Relaxed structures from a DFT study of interstitial Cu in GaN (P63mc)

They can include metastable forms and reference structures, such as a clean host or a free molecule. Learned potentials proposed many of the starting structures, and made any amorphous part.

A periodic cell (CuGa36N36, charge +2, net moment 1 μB), relaxed in DD-RSH-CAM:
73
Lattice="9.5516 0 0 4.7758 8.2719 0 0 0 10.3689" pbc="T T T"
Ga 3.175 1.842 0.04
Ga 6.351 1.852 0.029
Ga 4.771 4.585 0.026
Ga 7.953 4.603 0.022
Ga 11.158 4.608 0.021
Ga 9.559 7.375 0.021
Cu 0.022 0.023 1.105
N 3.196 1.855 1.988
N 6.349 1.859 1.981
N 9.543 1.858 1.97
N 4.776 4.582 1.979
N 7.959 4.609 1.969
N 11.158 4.618 1.97
N 6.357 7.358 1.966
N 9.567 7.37 1.97
N 12.814 7.407 1.951
Ga 4.777 0.937 2.631
Ga 3.19 3.685 2.629
Ga 6.369 3.688 2.624
Ga 9.558 3.721 2.62
Ga 7.986 6.437 2.617
Ga 11.154 6.452 2.608
Ga 1.679 0.985 2.723
Ga 7.878 1.006 2.721
Ga 4.797 6.332 2.721
N 11.167 6.46 4.549
N 1.599 0.936 4.622
N 4.778 0.943 4.577
N 7.96 0.945 4.623
N 3.194 3.684 4.575
N 6.37 3.688 4.569
N 9.562 3.691 4.562
N 4.787 6.436 4.623
N 7.965 6.455 4.559
Ga 3.199 1.859 5.246
Ga 6.353 1.864 5.238
Ga 9.557 1.869 5.233
Ga 4.781 4.585 5.237
Ga 7.958 4.608 5.186
Ga 11.16 4.612 5.185
Ga 6.384 7.361 5.231
Ga 9.562 7.376 5.184
Ga 12.74 7.367 5.227
N 7.948 4.599 7.134
N 11.151 4.602 7.134
N 9.553 7.369 7.133
N 3.17 1.839 7.196
N 6.355 1.848 7.183
N 9.547 1.855 7.19
N 4.77 4.589 7.181
N 6.371 7.354 7.189
N 12.731 7.359 7.182
Ga 9.551 3.72 7.74
Ga 7.987 6.427 7.739
Ga 11.121 6.43 7.742
Ga 1.579 0.921 7.797
Ga 4.768 0.923 7.805
Ga 7.948 0.933 7.776
Ga 3.175 3.681 7.804
Ga 6.368 3.685 7.802
Ga 4.774 6.426 7.771
N 9.555 3.776 9.701
N 8.036 6.404 9.701
N 11.092 6.414 9.707
N 1.538 0.898 9.82
N 4.764 0.928 9.763
N 7.967 0.929 9.765
N 3.175 3.675 9.762
N 6.373 3.687 9.76
N 4.779 6.439 9.754
Ga 6.492 7.249 10.244
Ga 12.629 7.295 10.223
Ga 9.522 2.019 10.251
